Trigonal PbTiCSn from first principles

This crystal was modelled from GeSiCSn (P3m1; itself made from SiC by substitution) by replacing Ge by Pb, then replacing Si by Ti.

How was it computed?
GPAW relaxed the cell in PBE, with GPAW's PBE PAW data sets, plane waves to 550 eV, Gaussian smearing of 0.1 eV. That geometry also served for r2SCAN (VASP). A copy was also relaxed with the machine-learned potential PET-OMat-S.

Computing times, on virtual CPUs of a shared server
Method | k-points | One run
PBE (GPAW) | 12×12×4 | 73 s on 2 CPUs
r2SCAN (VASP) | 12×12×4 | not given
PET-OMat-S | n/a | under 1 s on 1 CPU
One run is the wall time to compute the 4-atom cell from scratch, at fixed geometry with those k-points, plus any analysis of its bands, orbitals and charges, which differs between methods.

A machine-learned potential finds that this structure, once disturbed, distorts and gains at least 23 meV per atom. The density of states is a broadened average over interpolated bands, and can be 20% or more from the value at the Fermi level itself. The formation energy's elemental references include diamond-cubic C.

Where are the atoms?
data_PbTiCSn
_symmetry_space_group_name_H-M 'P3m1'
_symmetry_Int_Tables_number 156
_cell_length_a 3.503
_cell_length_b 3.503
_cell_length_c 8.084
_cell_angle_alpha 90
_cell_angle_beta 90
_cell_angle_gamma 120
loop_
_atom_site_label
_atom_site_fract_x
_atom_site_fract_y
_atom_site_fract_z
C1 0.3333 0.6667 0.8571
Ti1 0.3333 0.6667 0.6144
Pb1 0.6667 0.3333 0.3286
Sn1 0.6667 0.3333 0.9499

What does the calculation predict?
Property | Method and value
Formation energy (eV/atom) | PBE gives 0.476, PET-OMat-S gives 0.475
Volume per atom (Å³) | PBE gives 21.47, PET-OMat-S gives 21.45
Bulk modulus (GPa) | PET-OMat-S gives 65
Density of states at E_F (states/eV per atom) | PBE gives 0.63, r2SCAN gives 0.56

It has no band gap in PBE, and the states at the Fermi level are mainly Ti d.

What is known of its stability?
At 0 K, PET-OMat-S finds it unstable, with imaginary vibration in a supercell of 16 atoms (down to 95i cm⁻¹). In PBE it is unstable against its elements.